Computed properties of CdMnS2 (P-3m1)

CdMnS2 was modelled from CdMnTe2 (P-3m1; itself made from MnTe by substitution) by replacing Te by S.

Method
Structure relaxed by PBE in the program VASP. Relaxed separately: the machine-learned potential SevenNet-l3i5, r2SCAN (VASP) and PBEsol (GPAW).

Computing times, on virtual CPUs of a shared server
Method | k-points | One run
PBE (VASP) | 9×9×5 | not given
PBEsol (GPAW) | 9×9×5 | 67 s on 2 CPUs
r2SCAN (VASP) | 9×9×5 | not given
SevenNet-l3i5 | n/a | under 1 s on 1 CPU
One run is the wall time to compute the 4-atom cell from scratch, at fixed geometry with those k-points, plus any analysis of its bands, orbitals and charges, which differs between methods.

The formation energy's elemental references include antiferromagnetic fcc Mn and the S8 molecule. In PBE, the conduction edge lies off the points of symmetry and was only roughly located, which at times puts the electron mass 10% or more off. Bulk CdMnS2 was computed with parallel spins. At its relaxed geometry under PBE, the lower of two antiparallel starts ends about 50 meV per magnetic atom lower, so the moment, gap and stability given are not the ground state's.

Structure
The crystal is trigonal (P-3m1). Its primitive cell in JSON:
{"lattice_angstrom": [[3.765, 0.0, 0.0], [-1.8825, 3.2606, 0.0], [0.0, 0.0, 6.2971]], "species": ["Mn", "Cd", "S", "S"], "fractional": [[0.0, 0.0, 0.0], [0.0, 0.0, 0.5], [0.3333, 0.6667, 0.2316], [0.6667, 0.3333, 0.7684]]}

Properties
Property | PBE | SevenNet-l3i5 | r2SCAN | PBEsol
Band gap (eV) | 0.32 | n/a | 1.12 | 0.00
Formation energy (eV/atom) | −0.467 | −0.505 | −0.852 | −0.436
Spin moment per atom (μB) | 1.25 | n/a | 1.25 | 1.24
Volume per atom (Å³) | 19.33 | 19.43 | 19.11 | 18.29
Bulk modulus (GPa) | 76 | 71 | n/a | n/a
Harmonic-mean electron mass (m_e) | 0.843 | n/a | 0.708 | n/a
Shear modulus (GPa) | 21 | 12 | n/a | n/a
Debye temperature from elasticity (K) | 257 | 192 | n/a | n/a

In PBE the valence edge is mainly S p and Mn d; the conduction edge is mainly Mn d.

Stability
At 0 K, PBE finds no imaginary vibration at the zone centre.